Relaxed structures: RuSTe

Biaxial strain was applied to RuSTe in the (001) plane. Positive strain is tensile. Indices refer to the conventional cell of the ordered crystal (Cm). The atoms and the rest of the lattice relaxed, so that the only stress is the imposed one.

RuSTe (Cm), -2% biaxial strain in the (001) plane, relaxed in PBEsol (VASP):
{"group": "Cm", "cell": {"a": 18.253, "b": 3.633, "c": 5.245, "beta": 90.91}, "sites": [["Ru", "2a", 0.002, 0, 0.5549], ["Ru", "2a", 0.1588, 0.5, 0.9651], ["Ru", "2a", 0.3423, 0, 0.9834], ["S", "2a", 0.1101, 0, 0.7675], ["S", "2a", 0.2227, 0, 0.1822], ["S", "2a", 0.4575, 0, 0.8138], ["Te", "2a", 0.0463, 0.5, 0.2435], ["Te", "2a", 0.2787, 0.5, 0.6969], ["Te", "2a", 0.3816, 0.5, 0.2926]]}

RuSTe (Cm), -1% biaxial strain in the (001) plane, relaxed in PBEsol (VASP):
{"group": "Cm", "cell": {"a": 18.439, "b": 3.67, "c": 5.191, "beta": 90.96}, "sites": [["Ru", "2a", 0.0021, 0, 0.5549], ["Ru", "2a", 0.1586, 0.5, 0.9629], ["Ru", "2a", 0.3427, 0, 0.9836], ["S", "2a", 0.1094, 0, 0.7698], ["S", "2a", 0.223, 0, 0.1782], ["S", "2a", 0.4574, 0, 0.8141], ["Te", "2a", 0.046, 0.5, 0.2445], ["Te", "2a", 0.279, 0.5, 0.6994], ["Te", "2a", 0.3817, 0.5, 0.2927]]}

RuSTe (Cm), +1% biaxial strain in the (001) plane, relaxed in PBEsol (VASP):
{"group": "Cm", "cell": {"a": 18.812, "b": 3.744, "c": 5.086, "beta": 91.08}, "sites": [["Ru", "2a", 0.0023, 0, 0.5555], ["Ru", "2a", 0.1583, 0.5, 0.9601], ["Ru", "2a", 0.3432, 0, 0.9835], ["S", "2a", 0.1085, 0, 0.7727], ["S", "2a", 0.2234, 0, 0.1717], ["S", "2a", 0.4571, 0, 0.8143], ["Te", "2a", 0.0456, 0.5, 0.2464], ["Te", "2a", 0.2797, 0.5, 0.7031], ["Te", "2a", 0.382, 0.5, 0.2927]]}

RuSTe (Cm), +2% biaxial strain in the (001) plane, relaxed in PBEsol (VASP):
{"group": "Cm", "cell": {"a": 18.998, "b": 3.781, "c": 5.036, "beta": 91.13}, "sites": [["Ru", "2a", 0.0023, 0, 0.556], ["Ru", "2a", 0.1581, 0.5, 0.9588], ["Ru", "2a", 0.3434, 0, 0.9834], ["S", "2a", 0.1082, 0, 0.7741], ["S", "2a", 0.2235, 0, 0.1685], ["S", "2a", 0.4569, 0, 0.8142], ["Te", "2a", 0.0453, 0.5, 0.2476], ["Te", "2a", 0.2801, 0.5, 0.705], ["Te", "2a", 0.3822, 0.5, 0.2925]]}

RuSTe (Cm), +2% biaxial strain in the (001) plane, other dimensions held, relaxed in PBEsol (VASP):
{"group": "Cm", "cell": {"a": 18.999, "b": 3.781, "c": 5.138, "beta": 91.05}, "sites": [["Ru", "2a", 0.0025, 0, 0.5559], ["Ru", "2a", 0.1579, 0.5, 0.956], ["Ru", "2a", 0.3438, 0, 0.9843], ["S", "2a", 0.1075, 0, 0.7755], ["S", "2a", 0.2231, 0, 0.1617], ["S", "2a", 0.4569, 0, 0.8143], ["Te", "2a", 0.0453, 0.5, 0.2483], ["Te", "2a", 0.2812, 0.5, 0.7104], ["Te", "2a", 0.3818, 0.5, 0.2934]]}
